Computed properties of Pd2InF8 (C2/m)

The starting structure is a calculated one from the Alexandria database (agm005997598).

Method
We optimised the atoms and lattice with plane-wave r2SCAN in our DFT code, keeping the symmetry. For comparison we relaxed it with the hybrid HSE06 (our DFT code) and PBEsol (our DFT code).

Computing times, on virtual CPUs of a shared AMD EPYC server
Method | k-points | One run
r2SCAN (our DFT code) | 6×6×7 | 79 s on 1 CPU
PBEsol (our DFT code) | 6×6×7 | 48 s on 1 CPU
rMS-RPBEl (VASP) | 6×6×7 | not given
r2SCAN (our DFT code, second run) | 6×6×7 | 86 s on 2 CPUs
HSE06 (our DFT code) | 6×6×7 | 65 s on 6 CPUs
HISS (our DFT code) | 6×6×7 | 3.1 min on 6 CPUs
One run is the wall time to compute the 11-atom cell from scratch, at fixed geometry with those k-points, plus any analysis of its bands, orbitals and charges, which differs between methods.

HSE06 tends to make a metal's bands too wide and its moments too large, so a GGA is often nearer to measurement. The density of states is a broadened average over interpolated bands, and can be 20% or more from the value at the Fermi level itself. The k-mesh alone can make changes of about 3% in the density of states, so its trend here is hardly resolved.

Structure
data_Pd2InF8
_symmetry_space_group_name_H-M 'C2/m'
_symmetry_Int_Tables_number 12
_cell_length_a 9.019
_cell_length_b 6.861
_cell_length_c 4.929
_cell_angle_alpha 90
_cell_angle_beta 100.05
_cell_angle_gamma 90
loop_
_atom_site_label
_atom_site_fract_x
_atom_site_fract_y
_atom_site_fract_z
F1 0.159 0 0.7455
F2 0.4072 0 0.2632
F3 0.122 0.2122 0.2481
Pd1 0.6209 0 0.2535
In1 0 0 0

Properties
Property | r2SCAN | HSE06 | PBEsol
Formation energy (eV/atom) | −1.859 | −1.744 | −1.610
Volume per atom (Å³) | 13.65 | 14.27 | 13.90
Bulk modulus (GPa) | n/a | 40 | 39
Density of states within 0.4 eV of E_F (states/eV per atom) | 0.22 | 0.11 | 0.26

It has no band gap in r2SCAN, and the states at the Fermi level are mainly Pd d and F p. It has none in HSE06 or HISS either. Local-orbital LDA in the program SIESTA disagrees on the volume per atom, giving 12.40 Å³. PBEsol+DMFT in the program w2dynamics has no result, as its self-consistent loop didn't settle.

Stability
At 0 K, r2SCAN finds no imaginary vibration at the zone centre, though the machine-learned potential PET-MAD-S 1.6 finds it unstable, with imaginary vibration in a supercell of 22 atoms (down to 40i cm⁻¹).